Computed properties of Ga2Al3P3As2 (R3m)

The starting structure is that of AlP (F-43m), with 2/5 of the P replaced by As and 2/5 of the Al replaced by Ga in one ordered arrangement.

How was it computed?
Structure relaxed by PBE in the program VASP. Relaxed separately: the machine-learned potential PET-OMat-S.

Computing times, on virtual CPUs of a shared server
Method | k-points | One run
PBE (VASP) | 8×8×8 | 5.1 min on 1 CPU
PET-OMat-S | n/a | under 1 s on 1 CPU
One run is the wall time to compute the 10-atom cell from scratch, at fixed geometry with those k-points, plus any analysis of its bands, orbitals and charges, which differs between methods.

The formation energy's elemental references include orthorhombic P.

Where are the atoms?
data_Ga2Al3P3As2
_symmetry_space_group_name_H-M 'R3m'
_symmetry_Int_Tables_number 160
_cell_length_a 3.958
_cell_length_b 3.958
_cell_length_c 48.485
_cell_angle_alpha 90
_cell_angle_beta 90
_cell_angle_gamma 120
loop_
_atom_site_label
_atom_site_fract_x
_atom_site_fract_y
_atom_site_fract_z
Al1 0 0 0.5999
Al2 0 0 0.7991
Al3 0 0 0.4008
P1 0 0 0.8483
P2 0 0 0.4501
P3 0 0 0.0519
Ga1 0 0 0.0026
Ga2 0 0 0.1975
As1 0 0 0.651
As2 0 0 0.2488

What is known of its stability?
At 0 K, PET-OMat-S finds no imaginary vibration in a supercell of 40 atoms.

What does the calculation predict?
Property | PBE | PET-OMat-S
Band gap (eV) | 1.20 | n/a
Formation energy (eV/atom) | −0.493 | −0.489
Volume per atom (Å³) | 21.93 | 21.94
Bulk modulus (GPa) | n/a | 73
Harmonic-mean electron mass (m_e) | 0.123 | n/a
Harmonic-mean hole mass (m_e) | 0.23 | n/a

In PBE the gap is direct; the valence edge is mainly As p; the conduction edge is mainly Ga s and P s. Local-orbital PBEsol+D3 in the program SIESTA disagrees on the harmonic-mean electron mass, giving 0.354 m_e.